Computed properties of Li4Sr3SnGeN6 (Cm)

Li4Sr3SnGeN6 was derived from Li4Sr3Ge2N6 (C2/m) by replacing 50% of the Ge by Sn in an ordered pattern.

Structure relaxed by HSE06 in our DFT code. Also run on that structure: LAK (VASP). Relaxed separately: r2SCAN (our DFT code) and the machine-learned potential SevenNet-0.

Computing times, on virtual CPUs of a shared AMD EPYC server
Method | k-points | One run
HSE06 (our DFT code) | 5×5×4 | 2.3 min on 2 CPUs
r2SCAN (our DFT code) | 5×5×4 | 85 s on 1 CPU
LAK (VASP) | 5×5×4 | not given
DD-r2SCANH (VASP) | 3×3×2 | not given
HSE06+BSE (VASP) | 5×5×4 | not given
SevenNet-0 | n/a | under 1 s on 1 CPU
One run is the wall time to compute the 15-atom cell from scratch, at fixed geometry with those k-points, plus any analysis of its bands, orbitals and charges, which differs between methods. One run of DD-r2SCANH (VASP) leaves out the run for its permittivity. The time of a method with +BSE in its name includes its semilocal bands and screening, but not the run whose gap it borrows.

The crystal is monoclinic, Cm (No. 8), with a = 6.146 Å, b = 10.403 Å, c = 6.401 Å, β = 92.7°. Its sites are Li 4b (0.124, 0.3030, 0.901), 4b (0.357, 0.1755, 0.127); N 2a (0.306, 0, 0.349), 2a (0.732, 0, 0.611), 4b (0.207, 0.3480, 0.196), 4b (0.295, 0.1649, 0.806); Sn 2a (0.402, 0, 0.682); Ge 2a (0.618, 0, 0.312); Sr 2a (0.981, 0, 0.987), 4b (0.497, 0.3141, 0.499).

At 0 K, HSE06 finds no imaginary vibration at the zone centre.

Property | Method and value
Band gap (eV) | HSE06 gives 3.07, r2SCAN gives 2.34, LAK gives 2.72
Formation energy (eV/atom) | HSE06 gives −0.503, r2SCAN gives −0.642, SevenNet-0 gives −0.556
Volume per atom (Å³) | HSE06 gives 13.63, r2SCAN gives 13.70, SevenNet-0 gives 14.06
Bulk modulus (GPa) | SevenNet-0 gives 70
Harmonic-mean electron mass (m_e) | r2SCAN gives 0.295, LAK gives 0.322
Shear modulus (GPa) | SevenNet-0 gives 37
Debye temperature from elasticity (K) | SevenNet-0 gives 398

In HSE06 the gap is indirect. Local-orbital LDA in the program SIESTA disagrees on the formation energy, giving −0.948 eV/atom. Excitons were added by the Bethe-Salpeter equation (HSE06+BSE, in VASP), on r2SCAN bands moved rigidly to the gap of HSE06. The equation's k-mesh and limited bands can put its refractive index 5% off, or 10% near the absorption edge. HSE06's gap is often 1 to 3 eV too narrow in a wide-gap crystal, and about 1 eV in a thin film, which puts the excitons too low by as much, and an index up to 15% too high. In HSE06+BSE, the mean refractive index at 589 nm is 2.54.